Crystal record: NaBBr4 (Cmcm)

This crystal was modelled from NaBF4 (Cmcm) by replacing F by Br.

Method
VASP relaxed the cell in PBEsol, with PBE PAW potentials (B, Na_pv, Br), a 520 eV cutoff, Gaussian smearing of 0.02 eV. That geometry also served for the hybrid HSE06@PBE (GPAW). A copy was also relaxed with the machine-learned potential PET-MAD-S 1.6.

Computing times, on virtual CPUs of a shared server
Method | k-points | One run
PBEsol (VASP) | 5×5×3 | not given
r2SCAN+D3(BJ) (GPAW) | 5×5×3 | 5.4 min on 6 CPUs
HSE06@PBE (GPAW) | 3×3×2 | 1.9 min on 4 CPUs
PET-MAD-S 1.6 | n/a | under 1 s on 1 CPU
One run is the wall time to compute the 12-atom cell from scratch, at fixed geometry with those k-points, plus any analysis of its bands, orbitals and charges, which differs between methods.

The cell's proportions changed by 25% as it relaxed. A machine-learned potential finds that this structure, once disturbed, distorts and gains at least 6 meV per atom. The formation energy's elemental references include the Br2 molecule. In PBEsol, the valence edge lies off the points of symmetry and was only roughly located, which at times puts the hole mass 10% or more off.

Structure
data_NaBBr4
_symmetry_space_group_name_H-M 'Cmcm'
_symmetry_Int_Tables_number 63
_cell_length_a 9.62
_cell_length_b 7.368
_cell_length_c 10.212
_cell_angle_alpha 90
_cell_angle_beta 90
_cell_angle_gamma 90
loop_
_atom_site_label
_atom_site_fract_x
_atom_site_fract_y
_atom_site_fract_z
B1 0 0.1416 0.75
Br1 0 0.6963 0.0898
Br2 0.1703 0.018 0.25
Na1 0 0.3556 0.25

Na has 8 Br at 2.98 to 3.49 Å; B has 4 Br at 2.02 to 2.03 Å.

Properties
Property | Method and value
Band gap (eV) | PBEsol gives 4.19, HSE06@PBE gives 5.49
Formation energy (eV/atom) | PBEsol gives −0.972, PET-MAD-S 1.6 gives −1.088
Volume per atom (Å³) | PBEsol gives 30.16, PET-MAD-S 1.6 gives 30.94
Harmonic-mean electron mass (m_e) | PBEsol gives 0.385
Harmonic-mean hole mass (m_e) | PBEsol gives 2.17
Highest TO phonon at Γ (cm⁻¹) | PBEsol gives 595, PET-MAD-S 1.6 gives 597

In PBEsol the gap is indirect; the valence edge is mainly Br p.

Stability
At 0 K, PBEsol finds a vibration that is very soft or unstable.